Relaxed structures from a DFT study of Ni on Zr's site in ZrO2 (Pca21)

They can include metastable forms and reference structures, such as a clean host or a free molecule. Learned potentials proposed many of the starting structures, and made any amorphous part.

A periodic cell (NiO64Zr31, charge -1, atomic moments summing to 2.8 μB), relaxed in r2SCAN:
96
Lattice="10.5722 0 0 5.2861 -10.1442 0 5.2861 0 -10.1948" pbc="T T T"
Zr 13.367 -6.277 -10.19
Zr 18.643 -6.275 -10.158
Ni 10.849 -8.751 -9.965
O 19.926 -9.891 -8.995
O 14.632 -9.953 -8.943
O 11.996 -5.257 -8.903
O 17.278 -5.257 -8.902
O 9.352 -4.861 -8.912
O 14.64 -4.878 -8.903
O 11.987 -0.188 -8.948
O 6.698 -0.127 -8.945
O 16.571 -7.95 -8.381
O 13.925 -7.254 -8.354
O 5.997 -2.855 -8.382
O 11.284 -2.88 -8.385
O 8.622 -2.164 -8.355
O 13.927 -2.16 -8.369
O 8.618 -7.205 -8.313
O 11.268 -7.934 -8.223
Zr 13.05 -8.96 -7.661
Zr 18.365 -8.964 -7.703
Zr 10.411 -1.176 -7.68
Zr 5.125 -1.112 -7.732
Zr 15.698 -6.257 -7.639
Zr 10.398 -6.217 -7.611
Zr 7.759 -3.868 -7.647
Zr 13.061 -3.87 -7.646
O 9.17 -9.935 -6.403
O 14.454 -9.95 -6.401
O 6.49 -5.248 -6.358
O 9.135 -4.872 -6.352
O 14.421 -4.879 -6.356
O 6.519 -0.196 -6.391
O 11.816 -0.19 -6.411
O 11.789 -5.242 -6.344
O 7.235 -7.957 -5.839
O 12.536 -7.971 -5.774
O 15.16 -7.252 -5.808
O 9.879 -7.234 -5.763
O 7.223 -2.886 -5.815
O 12.509 -2.873 -5.823
O 4.586 -2.174 -5.846
O 9.88 -2.184 -5.848
Zr 10.743 -8.961 -5.113
Zr 16.04 -8.973 -5.138
Zr 8.085 -6.27 -5.085
Zr 13.384 -6.256 -5.082
Zr 5.438 -3.865 -5.101
Zr 10.735 -3.866 -5.068
Zr 8.107 -1.181 -5.124
Zr 13.394 -1.171 -5.127
O 14.645 -9.951 -3.871
O 11.99 -0.178 -3.866
O 9.348 -9.963 -3.838
O 6.716 -5.261 -3.804
O 12.011 -5.263 -3.801
O 9.364 -4.902 -3.811
O 14.656 -4.897 -3.806
O 6.708 -0.21 -3.84
O 5.99 -7.96 -3.295
O 11.266 -7.972 -3.263
O 5.989 -2.89 -3.268
O 3.349 -2.207 -3.298
O 8.653 -2.23 -3.336
O 8.612 -7.268 -3.236
O 13.934 -7.262 -3.222
O 11.287 -2.894 -3.248
Zr 13.058 -8.997 -2.574
Zr 5.146 -6.277 -2.562
Zr 7.779 -3.878 -2.553
Zr 5.112 -1.183 -2.567
Zr 7.715 -8.988 -2.512
Zr 10.397 -6.276 -2.549
Zr 13.056 -3.894 -2.527
Zr 10.414 -1.146 -2.528
O 14.32 -10.1 -1.401
O 9.159 -9.953 -1.282
O 11.778 -5.284 -1.259
O 3.865 -4.973 -1.254
O 9.127 -4.901 -1.264
O 1.293 -0.296 -1.333
O 6.46 -0.184 -1.286
O 6.482 -5.293 -1.249
O 4.549 -2.212 -0.75
O 7.214 -7.985 -0.673
O 12.548 -7.974 -0.714
O 9.87 -7.262 -0.71
O 1.961 -2.938 -0.691
O 7.213 -2.886 -0.738
O 9.864 -2.226 -0.733
O 4.618 -7.381 -0.62
Zr 10.726 -8.972 -0.018
Zr 5.445 -3.882 -0.011
Zr 10.731 -3.896 -0.004
Zr 2.758 -1.155 -0.032
Zr 8.108 -1.16 -0.031

A periodic cell (NiO64Zr31, charge +1, atomic moments summing to 0.8 μB), relaxed in r2SCAN:
96
Lattice="10.5722 0 0 5.2861 -10.1442 0 5.2861 0 -10.1948" pbc="T T T"
Zr 16.021 -8.957 -10.192
Zr 13.392 -6.225 -10.153
Zr 18.598 -6.262 -10.106
Ni 11.047 -8.975 -9.94
O 20.092 -9.901 -9.069
O 6.75 -0.081 -8.95
O 14.685 -9.953 -8.925
O 12.007 -5.245 -8.882
O 17.29 -5.223 -8.892
O 9.37 -4.864 -8.891
O 14.647 -4.863 -8.899
O 12.062 -0.139 -8.914
O 11.267 -7.955 -8.358
O 16.601 -7.901 -8.408
O 6.033 -2.822 -8.417
O 11.303 -2.848 -8.416
O 8.634 -2.146 -8.377
O 13.94 -2.128 -8.364
O 8.649 -7.21 -8.336
O 13.945 -7.231 -8.343
Zr 18.375 -8.919 -7.659
Zr 5.138 -1.144 -7.698
Zr 13.114 -8.919 -7.625
Zr 10.413 -6.217 -7.597
Zr 15.71 -6.239 -7.617
Zr 7.779 -3.857 -7.623
Zr 13.06 -3.842 -7.625
Zr 10.451 -1.168 -7.649
O 9.167 -9.938 -6.421
O 14.462 -9.941 -6.385
O 6.497 -5.23 -6.352
O 6.534 -0.178 -6.41
O 11.811 -0.171 -6.358
O 11.785 -5.221 -6.338
O 9.138 -4.88 -6.346
O 14.421 -4.87 -6.348
O 9.866 -2.193 -5.871
O 7.223 -7.939 -5.85
O 12.494 -7.924 -5.85
O 9.861 -7.257 -5.8
O 15.149 -7.26 -5.815
O 7.212 -2.868 -5.83
O 12.494 -2.852 -5.832
O 4.575 -2.165 -5.846
Zr 10.733 -8.969 -5.114
Zr 16.031 -8.957 -5.101
Zr 8.087 -6.262 -5.083
Zr 13.378 -6.242 -5.083
Zr 10.728 -3.856 -5.056
Zr 5.436 -3.847 -5.096
Zr 8.106 -1.176 -5.124
Zr 13.386 -1.166 -5.107
O 14.645 -9.957 -3.866
O 9.339 -9.949 -3.834
O 6.707 -5.255 -3.806
O 12.013 -5.264 -3.795
O 9.361 -4.914 -3.807
O 14.649 -4.884 -3.806
O 6.697 -0.21 -3.848
O 12 -0.206 -3.766
O 8.666 -2.24 -3.353
O 11.265 -7.954 -3.297
O 6.012 -7.942 -3.299
O 6 -2.886 -3.271
O 11.29 -2.894 -3.251
O 3.357 -2.224 -3.314
O 8.598 -7.269 -3.227
O 13.956 -7.28 -3.247
Zr 13.032 -8.991 -2.588
Zr 5.156 -6.255 -2.623
Zr 7.781 -3.879 -2.556
Zr 5.098 -1.192 -2.568
Zr 7.719 -8.967 -2.504
Zr 10.401 -6.272 -2.546
Zr 13.054 -3.904 -2.535
Zr 10.371 -1.154 -2.518
O 14.227 -10.142 -1.426
O 9.072 -10.016 -1.275
O 9.128 -4.9 -1.256
O 6.395 -0.173 -1.264
O 6.482 -5.342 -1.237
O 11.764 -5.266 -1.244
O 3.868 -5.086 -1.235
O 1.058 -0.062 -1.192
O 1.922 -2.869 -0.759
O 7.205 -2.899 -0.75
O 4.532 -2.268 -0.769
O 12.574 -7.945 -0.74
O 9.821 -7.3 -0.736
O 9.838 -2.235 -0.75
O 4.744 -7.642 -0.613
O 7.211 -8.026 -0.547
Zr 5.455 -3.903 -0.003
Zr 10.719 -3.879 -0.012
Zr 2.806 -1.212 -0.003
Zr 8.081 -1.183 -0.033

A periodic cell (NiO64Zr31, charge +1, atomic moments summing to 2.7 μB), relaxed in r2SCAN:
96
Lattice="10.5722 0 0 5.2861 -10.1442 0 5.2861 0 -10.1948" pbc="T T T"
Zr 13.373 -6.251 -10.168
Zr 18.584 -6.248 -10.112
Ni 10.924 -8.931 -9.937
O 20.027 -9.883 -9.051
O 6.705 -0.075 -8.967
O 14.663 -9.952 -8.937
O 11.997 -5.251 -8.893
O 17.277 -5.23 -8.89
O 9.347 -4.851 -8.907
O 14.636 -4.869 -8.904
O 12.034 -0.154 -8.931
O 16.594 -7.906 -8.41
O 13.938 -7.242 -8.351
O 11.291 -2.86 -8.415
O 6.011 -2.832 -8.405
O 8.617 -2.136 -8.368
O 13.931 -2.13 -8.376
O 8.643 -7.21 -8.332
O 11.278 -7.941 -8.212
Zr 18.358 -8.937 -7.674
Zr 10.431 -1.171 -7.662
Zr 5.133 -1.133 -7.712
Zr 13.088 -8.931 -7.633
Zr 10.411 -6.194 -7.602
Zr 15.697 -6.239 -7.622
Zr 7.77 -3.844 -7.631
Zr 13.06 -3.848 -7.637
O 9.165 -9.932 -6.424
O 14.464 -9.94 -6.392
O 6.494 -5.232 -6.357
O 9.137 -4.871 -6.351
O 14.42 -4.87 -6.354
O 6.531 -0.189 -6.406
O 11.811 -0.172 -6.383
O 11.789 -5.228 -6.337
O 7.221 -7.938 -5.856
O 4.575 -2.164 -5.86
O 9.868 -2.192 -5.868
O 12.529 -7.959 -5.785
O 9.868 -7.24 -5.783
O 15.156 -7.248 -5.808
O 7.213 -2.871 -5.827
O 12.495 -2.854 -5.839
Zr 10.738 -8.963 -5.119
Zr 16.029 -8.961 -5.116
Zr 8.087 -6.26 -5.09
Zr 13.376 -6.243 -5.08
Zr 10.732 -3.857 -5.061
Zr 5.436 -3.844 -5.113
Zr 8.106 -1.175 -5.13
Zr 13.388 -1.166 -5.123
O 14.641 -9.955 -3.872
O 9.341 -9.955 -3.844
O 6.702 -5.262 -3.811
O 12.013 -5.262 -3.79
O 9.359 -4.907 -3.81
O 14.653 -4.877 -3.811
O 6.701 -0.209 -3.848
O 11.996 -0.187 -3.817
O 8.663 -2.241 -3.351
O 6 -7.953 -3.281
O 11.265 -7.961 -3.28
O 5.999 -2.887 -3.279
O 11.295 -2.891 -3.25
O 3.352 -2.219 -3.316
O 8.597 -7.271 -3.236
O 13.959 -7.267 -3.237
Zr 13.049 -8.988 -2.591
Zr 10.393 -6.272 -2.551
Zr 5.161 -6.239 -2.628
Zr 7.779 -3.883 -2.559
Zr 5.105 -1.186 -2.578
Zr 7.723 -8.982 -2.512
Zr 13.055 -3.899 -2.529
Zr 10.388 -1.153 -2.535
O 14.275 -10.126 -1.421
O 9.125 -9.985 -1.282
O 9.117 -4.907 -1.26
O 1.218 -0.23 -1.265
O 6.432 -0.18 -1.278
O 6.473 -5.33 -1.245
O 11.755 -5.279 -1.241
O 3.864 -5.091 -1.249
O 7.203 -2.893 -0.755
O 4.53 -2.259 -0.781
O 9.847 -2.232 -0.753
O 12.581 -7.952 -0.732
O 9.824 -7.298 -0.732
O 1.949 -2.918 -0.721
O 7.171 -8.026 -0.585
O 4.7 -7.651 -0.528
Zr 10.732 -8.97 -0.01
Zr 5.447 -3.899 -0.009
Zr 10.711 -3.882 -0.008
Zr 2.788 -1.183 -0.026
Zr 8.085 -1.177 -0.046

A periodic cell (NiO64Zr31, charge -3, atomic moments summing to 1 μB), relaxed in r2SCAN:
96
Lattice="10.5722 0 0 5.2861 -10.1442 0 5.2861 0 -10.1948" pbc="T T T"
Zr 18.719 -6.283 -10.18
Zr 10.722 -3.873 -10.179
Zr 16.026 -3.895 -10.167
Zr 13.412 -1.151 -10.176
Zr 8.057 -1.146 -10.176
O 14.632 -9.97 -8.931
O 19.819 -10.016 -8.876
O 11.982 -5.29 -8.892
O 17.271 -5.282 -8.892
O 9.343 -4.872 -8.902
O 14.634 -4.907 -8.901
O 11.943 -0.228 -8.933
O 6.764 -0.294 -8.803
O 16.56 -7.984 -8.362
O 13.914 -7.284 -8.381
O 13.942 -2.255 -8.372
O 8.62 -7.236 -8.328
O 5.984 -2.905 -8.338
O 11.285 -2.908 -8.329
O 8.665 -2.229 -8.333
O 11.281 -7.978 -7.926
Zr 12.996 -8.983 -7.651
Zr 18.381 -8.998 -7.71
Zr 15.694 -6.277 -7.658
Zr 10.395 -1.188 -7.662
Zr 5.13 -1.109 -7.703
Zr 10.392 -6.276 -7.599
Zr 7.755 -3.905 -7.639
Zr 13.059 -3.908 -7.637
O 14.448 -9.973 -6.386
O 14.438 -4.883 -6.354
O 11.829 -0.213 -6.392
O 9.177 -9.93 -6.347
O 6.485 -5.268 -6.343
O 11.797 -5.278 -6.328
O 9.128 -4.884 -6.33
O 6.507 -0.211 -6.31
O 7.257 -7.961 -5.869
O 15.15 -7.263 -5.848
O 7.234 -2.885 -5.794
O 12.525 -2.893 -5.789
O 4.581 -2.179 -5.804
O 9.886 -2.186 -5.795
O 9.877 -7.203 -5.687
O 12.592 -8.024 -5.624
Zr 16.05 -8.962 -5.155
Zr 10.752 -8.94 -5.092
Zr 8.063 -6.278 -5.051
Zr 13.399 -6.259 -5.066
Zr 5.453 -3.873 -5.083
Zr 10.74 -3.885 -5.068
Zr 8.1 -1.17 -5.097
Zr 13.404 -1.176 -5.098
O 9.357 -9.956 -3.816
O 14.655 -9.923 -3.844
O 12.011 -5.258 -3.788
O 6.751 -5.188 -3.797
O 9.375 -4.869 -3.783
O 14.661 -4.888 -3.799
O 6.718 -0.194 -3.793
O 11.981 -0.157 -3.842
O 6.062 -7.831 -3.468
O 11.285 -2.872 -3.25
O 3.344 -2.183 -3.254
O 8.646 -2.178 -3.277
O 11.26 -7.973 -3.202
O 8.641 -7.25 -3.23
O 13.927 -7.242 -3.234
O 5.99 -2.855 -3.248
Zr 7.713 -8.955 -2.514
Zr 13.061 -8.96 -2.547
Zr 5.128 -6.289 -2.487
Zr 10.406 -6.256 -2.528
Zr 7.779 -3.857 -2.518
Zr 13.049 -3.878 -2.512
Zr 5.121 -1.158 -2.534
Zr 10.42 -1.133 -2.523
O 14.371 -10.024 -1.324
O 9.172 -9.916 -1.268
O 6.497 -5.222 -1.252
O 1.332 -0.336 -1.287
O 6.496 -0.187 -1.264
O 11.792 -5.27 -1.25
O 9.136 -4.89 -1.25
O 3.867 -4.83 -1.25
Ni 5.444 -8.901 -0.84
O 7.207 -7.902 -0.802
O 12.509 -7.971 -0.695
O 4.541 -7.191 -0.742
O 9.874 -7.244 -0.688
O 1.955 -2.927 -0.66
O 7.215 -2.875 -0.691
O 4.579 -2.165 -0.7
O 9.869 -2.217 -0.725
Zr 10.724 -8.97 -0.008
Zr 8.061 -6.285 -0.002

A periodic cell (NiO64Zr31, charge -4), relaxed in r2SCAN:
96
Lattice="10.5722 0 0 5.2861 -10.1442 0 5.2861 0 -10.1948" pbc="T T T"
Zr 13.298 -6.308 -10.184
Zr 16.024 -3.942 -10.192
Zr 13.385 -1.155 -10.188
Zr 18.858 -6.368 -10.132
Ni 10.851 -7.627 -9.858
O 14.591 -9.959 -8.937
O 19.777 -9.982 -8.879
O 17.263 -5.308 -8.933
O 12.013 -5.177 -8.902
O 14.633 -4.908 -8.917
O 9.305 -4.806 -8.896
O 11.909 -0.234 -8.941
O 6.731 -0.296 -8.834
O 13.901 -7.281 -8.373
O 11.277 -2.873 -8.352
O 13.938 -2.231 -8.38
O 16.517 -8.014 -8.333
O 5.967 -2.91 -8.343
O 8.636 -2.2 -8.324
O 8.517 -7.193 -8.171
O 11.297 -7.953 -8.076
Zr 13.002 -9.007 -7.672
Zr 18.334 -9.015 -7.685
Zr 15.699 -6.27 -7.683
Zr 7.729 -3.901 -7.676
Zr 10.374 -1.191 -7.678
Zr 5.107 -1.098 -7.731
Zr 10.37 -6.236 -7.643
Zr 13.064 -3.874 -7.642
O 14.432 -9.964 -6.384
O 6.491 -5.266 -6.377
O 11.79 -5.251 -6.359
O 14.444 -4.879 -6.384
O 11.809 -0.212 -6.405
O 9.166 -9.93 -6.341
O 9.129 -4.86 -6.339
O 6.489 -0.205 -6.325
O 7.236 -7.985 -5.809
O 15.159 -7.25 -5.842
O 7.223 -2.879 -5.812
O 12.516 -2.885 -5.789
O 4.575 -2.185 -5.838
O 9.887 -2.175 -5.803
O 12.544 -7.999 -5.738
O 9.897 -7.222 -5.718
Zr 16.031 -8.969 -5.143
Zr 10.754 -8.95 -5.069
Zr 8.095 -6.288 -5.095
Zr 13.369 -6.254 -5.132
Zr 5.453 -3.867 -5.122
Zr 10.731 -3.881 -5.075
Zr 8.099 -1.177 -5.085
Zr 13.397 -1.18 -5.093
O 11.979 -0.177 -3.881
O 9.373 -9.986 -3.811
O 14.668 -9.94 -3.842
O 12 -5.264 -3.822
O 6.736 -5.229 -3.842
O 9.365 -4.894 -3.802
O 14.635 -4.867 -3.84
O 6.753 -0.174 -3.782
O 6.012 -7.923 -3.373
O 13.894 -7.248 -3.365
O 8.638 -7.278 -3.27
O 5.983 -2.871 -3.283
O 3.34 -2.197 -3.258
O 8.648 -2.232 -3.321
O 11.274 -7.976 -3.204
O 11.275 -2.895 -3.238
Zr 5.104 -6.264 -2.607
Zr 7.702 -8.981 -2.513
Zr 13.114 -8.93 -2.494
Zr 10.396 -6.269 -2.533
Zr 7.773 -3.89 -2.546
Zr 13.039 -3.905 -2.514
Zr 5.131 -1.174 -2.526
Zr 10.415 -1.144 -2.486
O 1.378 -0.396 -1.386
O 9.014 -0.01 -1.386
O 9.176 -9.93 -1.272
O 11.782 -5.273 -1.295
O 6.474 -5.247 -1.301
O 3.894 -4.871 -1.257
O 9.111 -4.901 -1.267
O 6.461 -0.171 -1.261
O 4.424 -7.385 -1.067
O 7.262 -7.974 -0.814
O 9.872 -7.241 -0.696
O 1.964 -2.961 -0.65
O 7.196 -2.87 -0.742
O 4.565 -2.177 -0.708
O 9.871 -2.247 -0.706
O 12.504 -7.99 -0.635
Zr 10.702 -8.964 -0.012
Zr 5.441 -3.889 -0.008
Zr 2.738 -1.147 -0.018

A periodic cell (NiO64Zr31, charge -4), relaxed in r2SCAN:
96
Lattice="10.5722 0 0 5.2861 -10.1442 0 5.2861 0 -10.1948" pbc="T T T"
Zr 13.295 -6.312 -10.171
Zr 18.832 -6.346 -10.156
Zr 16.028 -3.938 -10.189
Ni 10.947 -7.666 -9.797
O 14.597 -9.958 -8.948
O 19.787 -9.982 -8.887
O 17.266 -5.303 -8.926
O 12.016 -5.171 -8.892
O 14.639 -4.909 -8.911
O 9.313 -4.818 -8.906
O 11.917 -0.23 -8.949
O 6.741 -0.302 -8.838
O 13.892 -7.277 -8.354
O 11.285 -2.87 -8.351
O 13.943 -2.229 -8.382
O 16.519 -8.013 -8.337
O 5.971 -2.913 -8.345
O 8.645 -2.207 -8.335
O 8.527 -7.195 -8.205
O 11.267 -8.002 -7.994
Zr 13.004 -9.009 -7.664
Zr 18.346 -9.009 -7.699
Zr 15.702 -6.271 -7.677
Zr 7.735 -3.901 -7.674
Zr 10.378 -1.188 -7.685
Zr 5.118 -1.097 -7.735
Zr 10.379 -6.241 -7.637
Zr 13.072 -3.876 -7.638
O 14.44 -9.97 -6.392
O 9.172 -9.933 -6.352
O 6.492 -5.27 -6.37
O 14.446 -4.884 -6.375
O 11.818 -0.215 -6.416
O 11.799 -5.258 -6.348
O 9.132 -4.865 -6.344
O 6.498 -0.216 -6.323
O 7.244 -7.985 -5.819
O 15.164 -7.254 -5.835
O 7.229 -2.887 -5.811
O 12.519 -2.89 -5.788
O 4.577 -2.19 -5.84
O 9.89 -2.179 -5.81
O 12.564 -8.011 -5.703
O 9.897 -7.22 -5.715
Zr 16.037 -8.976 -5.152
Zr 10.759 -8.95 -5.084
Zr 8.099 -6.288 -5.091
Zr 13.38 -6.259 -5.114
Zr 5.455 -3.87 -5.116
Zr 10.733 -3.884 -5.074
Zr 8.104 -1.185 -5.094
Zr 13.402 -1.181 -5.102
O 14.663 -9.941 -3.853
O 11.977 -0.185 -3.891
O 9.373 -9.985 -3.824
O 12.005 -5.267 -3.813
O 6.744 -5.231 -3.833
O 9.371 -4.895 -3.801
O 14.646 -4.878 -3.833
O 6.745 -0.188 -3.79
O 6.013 -7.929 -3.385
O 8.646 -7.278 -3.276
O 13.903 -7.247 -3.321
O 5.986 -2.873 -3.281
O 3.344 -2.199 -3.265
O 8.65 -2.229 -3.321
O 11.27 -7.981 -3.206
O 11.275 -2.898 -3.237
Zr 5.125 -6.276 -2.586
Zr 7.708 -8.986 -2.528
Zr 13.103 -8.952 -2.518
Zr 10.398 -6.271 -2.529
Zr 7.78 -3.887 -2.54
Zr 13.043 -3.899 -2.517
Zr 5.129 -1.175 -2.535
Zr 10.422 -1.142 -2.492
O 14.31 -10.141 -1.394
O 1.385 -0.393 -1.392
O 9.184 -9.925 -1.282
O 11.799 -5.286 -1.283
O 6.477 -5.234 -1.29
O 3.891 -4.855 -1.261
O 9.121 -4.899 -1.266
O 6.468 -0.174 -1.27
O 4.484 -7.328 -0.984
O 7.271 -7.954 -0.857
O 12.519 -7.992 -0.651
O 9.879 -7.239 -0.687
O 1.965 -2.959 -0.654
O 7.202 -2.863 -0.74
O 4.571 -2.173 -0.712
O 9.876 -2.243 -0.71
Zr 10.71 -8.966 -0.02
Zr 5.444 -3.88 -0.004
Zr 2.744 -1.144 -0.027
Zr 8.112 -1.147 0

A periodic cell (NiO128Zr63, charge -2, atomic moments summing to 1.9 μB), relaxed in r2SCAN:
192
Lattice="0 10.1442 10.1948 0 10.1442 -10.1948 -10.5722 10.1442 0" pbc="T T T"
O -1.244 10.379 -8.967
O -3.872 15.031 -8.922
O -6.507 15.408 -8.922
O -9.151 20.118 -8.923
O -1.96 13.071 -8.314
O -7.228 18.107 -8.347
Zr -0.164 9.026 -7.722
Zr -2.784 11.317 -7.693
Zr -5.447 14.034 -7.658
Zr -8.1 16.413 -7.645
O -1.407 10.346 -6.39
O -4.073 15.026 -6.372
O -6.718 15.397 -6.369
O -9.347 20.087 -6.374
O -0.703 7.96 -5.828
O -3.336 12.323 -5.81
O -5.985 13.024 -5.821
O -0.693 13.055 -5.762
O -8.63 17.393 -5.802
O -3.36 17.409 -5.84
O -5.994 18.099 -5.821
O -8.604 22.454 -5.759
Zr -2.458 8.961 -5.124
Zr -5.114 11.323 -5.11
Zr -7.771 14.027 -5.089
Zr -2.483 14.027 -5.098
Zr -10.422 16.403 -5.089
Zr -5.123 16.398 -5.106
Zr -7.771 19.104 -5.113
Zr -10.397 21.476 -5.119
O -1.209 5.238 -3.804
O -3.851 9.95 -3.832
O -6.495 10.319 -3.829
O -1.214 10.334 -3.837
O -9.129 15.036 -3.816
O -3.855 15.033 -3.821
O -6.494 15.403 -3.821
O -1.208 15.394 -3.812
O -9.15 20.097 -3.826
O -3.862 20.089 -3.829
O -6.509 20.478 -3.825
O -9.14 25.175 -3.807
O -1.932 7.95 -3.285
O -4.576 12.327 -3.275
O -7.217 13.021 -3.267
O -1.945 13.031 -3.254
O -9.868 17.409 -3.269
O -4.584 17.405 -3.279
O -7.231 18.098 -3.277
O -1.923 18.063 -3.331
O -9.878 22.466 -3.255
O -7.231 23.179 -3.26
Zr -2.796 6.244 -2.557
Zr -5.445 8.96 -2.559
Zr -0.165 8.963 -2.566
Zr -2.805 11.322 -2.566
Zr -5.456 14.024 -2.556
Zr -0.163 14.031 -2.552
Zr -8.093 16.392 -2.557
Zr -2.799 16.41 -2.553
Zr -5.459 19.102 -2.561
Zr -8.098 21.474 -2.562
Zr -0.172 3.817 -2.482
Zr -8.138 11.313 -2.508
O -1.538 20.341 -1.383
O -1.432 5.269 -1.26
O -4.055 9.951 -1.282
O -1.426 10.332 -1.286
O -6.668 10.355 -1.274
O -9.358 15.043 -1.269
O -4.075 15.023 -1.27
O -6.719 15.396 -1.275
O -1.432 15.395 -1.269
O -9.365 20.101 -1.282
O -4.131 20.111 -1.276
O -6.739 20.471 -1.277
O -9.36 25.16 -1.265
O -0.724 2.877 -0.697
O -3.353 7.264 -0.735
O -5.997 7.954 -0.738
O -0.71 7.958 -0.731
O -8.65 12.338 -0.729
O -3.347 12.329 -0.729
O -5.983 13.034 -0.716
O -0.71 13.027 -0.72
O -8.647 17.41 -0.731
O -3.361 17.411 -0.74
O -6.008 18.09 -0.73
O -0.706 18.071 -0.722
O -8.638 22.476 -0.723
O -3.372 22.462 -0.723
O -6.005 23.172 -0.732
O -8.607 27.5 -0.681
Zr -2.441 3.841 -0.001
Zr -5.124 6.253 -0.015
Zr -7.796 8.995 -0.026
Zr -2.483 8.959 -0.017
Zr -5.122 11.323 -0.016
Zr -7.786 14.004 -0.012
Zr -2.485 14.033 -0.008
Zr -10.418 16.394 -0.009
Zr -5.123 16.397 -0.012
Zr -7.776 19.099 -0.012
Zr -2.472 19.135 -0.017
Zr -10.412 21.473 -0.017
Zr -5.143 21.474 -0.01
Zr -7.771 24.185 -0.008
Zr -10.403 26.55 0.005
Ni -10.305 11.495 0.236
O -1.22 5.278 1.282
O -3.862 9.959 1.267
O -6.503 10.332 1.268
O -1.222 10.333 1.258
O -9.151 15.025 1.28
O -3.855 15.034 1.275
O -6.5 15.412 1.28
O -1.218 15.405 1.284
O -9.153 20.102 1.26
O -3.885 20.093 1.264
O -6.516 20.472 1.272
O -9.145 25.165 1.291
O -4.58 7.267 1.81
O -1.94 7.954 1.811
O -4.579 12.338 1.822
O -7.217 13.029 1.824
O -1.938 13.026 1.818
O -9.859 17.408 1.815
O -4.577 17.404 1.823
O -7.224 18.098 1.822
O -1.929 18.114 1.828
O -9.868 22.477 1.814
O -4.581 22.474 1.822
O -7.216 23.167 1.81
O -9.867 27.559 1.831
O -9.86 12.347 2.003
Zr -2.811 6.245 2.532
Zr -5.457 8.959 2.536
Zr -0.166 8.959 2.524
Zr -8.101 11.324 2.533
Zr -2.811 11.329 2.537
Zr -5.45 14.039 2.54
Zr -0.162 14.035 2.546
Zr -8.092 16.397 2.543
Zr -2.797 16.412 2.542
Zr -5.445 19.107 2.534
Zr -8.092 21.472 2.528
Zr -0.169 3.901 2.566
O -1.436 5.274 3.841
O -4.071 9.961 3.815
O -6.707 10.332 3.822
O -1.425 10.326 3.798
O -9.353 15.039 3.842
O -4.07 15.033 3.822
O -6.713 15.407 3.826
O -1.432 15.406 3.832
O -9.35 20.101 3.795
O -4.053 20.096 3.81
O -6.705 20.481 3.816
O -9.371 25.177 3.835
O -0.701 7.954 4.345
O -8.635 22.488 4.339
O -3.35 12.332 4.367
O -5.987 13.035 4.374
O -0.716 13.021 4.354
O -8.633 17.412 4.375
O -3.348 17.407 4.371
O -5.986 18.101 4.366
Zr -2.473 8.955 5.083
Zr -5.125 11.328 5.086
Zr -7.765 14.036 5.102
Zr -2.472 14.029 5.098
Zr -10.411 16.418 5.117
Zr -5.121 16.402 5.091
Zr -7.763 19.116 5.09
Zr -10.406 21.463 5.068
O -1.213 10.336 6.332
O -9.151 20.122 6.328
O -3.856 15.029 6.368
O -6.496 15.403 6.373
O -4.598 12.333 6.909
O -1.947 13.015 6.917
O -9.86 17.41 6.938
O -4.574 17.401 6.918
O -7.217 18.095 6.911
O -9.858 22.483 6.876
Zr -2.803 11.306 7.645
Zr -5.443 14.032 7.639
Zr -0.153 9.009 7.68
Zr -8.096 16.412 7.656
O -9.241 19.976 8.85
O -4.068 15.027 8.912
O -6.708 15.397 8.919
